Relaxed structures: Pd2CuIn

One point defect at a time was put into Pd2CuIn: Pd-on-Cu antisite; Cu-on-In antisite. The perfect cell has 32 atoms. Its lattice was held, and the atoms relaxed.

Pd2CuIn (I4/mmm), relaxed in PBEsol:
{"group": "I4/mmm", "cell": {"a": 4.06, "c": 7.25}, "sites": [["Cu", "2a", 0, 0, 0], ["In", "2b", 0, 0, 0.5], ["Pd", "4d", 0, 0.5, 0.25]]}

A neutral Pd-on-Cu antisite in Pd2CuIn (I4/mmm), 32-atom cell, relaxed in r2SCAN:
{"group": "I4/mmm", "cell": {"a": 8.19, "c": 14.525}, "sites": [["Cu", "2b", 0, 0, 0.5], ["Cu", "4c", 0, 0.5, 0], ["Cu", "8f", 0.25, 0.25, 0.25], ["In", "4d", 0, 0.5, 0.25], ["In", "4e", 0, 0, 0.2509], ["In", "8h", 0.2466, 0.2466, 0], ["Pd", "2a", 0, 0, 0], ["Pd", "16n", 0, 0.2493, 0.3764], ["Pd", "16n", 0, 0.2533, 0.1287]]}

A neutral Pd-on-Cu antisite in Pd2CuIn (I4/mmm), 32-atom cell, relaxed in PBEsol:
{"group": "I4/mmm", "cell": {"a": 8.119, "c": 14.499}, "sites": [["Cu", "2b", 0, 0, 0.5], ["Cu", "4c", 0, 0.5, 0], ["Cu", "8f", 0.25, 0.25, 0.25], ["In", "4d", 0, 0.5, 0.25], ["In", "4e", 0, 0, 0.2508], ["In", "8h", 0.247, 0.247, 0], ["Pd", "2a", 0, 0, 0], ["Pd", "16n", 0, 0.2494, 0.3762], ["Pd", "16n", 0, 0.2531, 0.1284]]}

A neutral Cu-on-In antisite in Pd2CuIn (I4/mmm), 32-atom cell, relaxed in r2SCAN:
{"group": "I4/mmm", "cell": {"a": 8.19, "c": 14.525}, "sites": [["Cu", "2b", 0, 0, 0.5], ["Cu", "4d", 0, 0.5, 0.25], ["Cu", "4e", 0, 0, 0.2504], ["Cu", "8h", 0.2438, 0.2438, 0.5], ["In", "2a", 0, 0, 0], ["In", "4c", 0, 0.5, 0], ["In", "8f", 0.25, 0.25, 0.25], ["Pd", "16n", 0, 0.2448, 0.3774], ["Pd", "16n", 0, 0.2506, 0.1243]]}

A neutral Cu-on-In antisite in Pd2CuIn (I4/mmm), 32-atom cell, relaxed in PBEsol:
{"group": "I4/mmm", "cell": {"a": 8.119, "c": 14.499}, "sites": [["Cu", "2b", 0, 0, 0.5], ["Cu", "4d", 0, 0.5, 0.25], ["Cu", "4e", 0, 0, 0.2503], ["Cu", "8h", 0.2439, 0.2439, 0.5], ["In", "2a", 0, 0, 0], ["In", "4c", 0, 0.5, 0], ["In", "8f", 0.25, 0.25, 0.25], ["Pd", "16n", 0, 0.2447, 0.3775], ["Pd", "16n", 0, 0.2506, 0.1243]]}
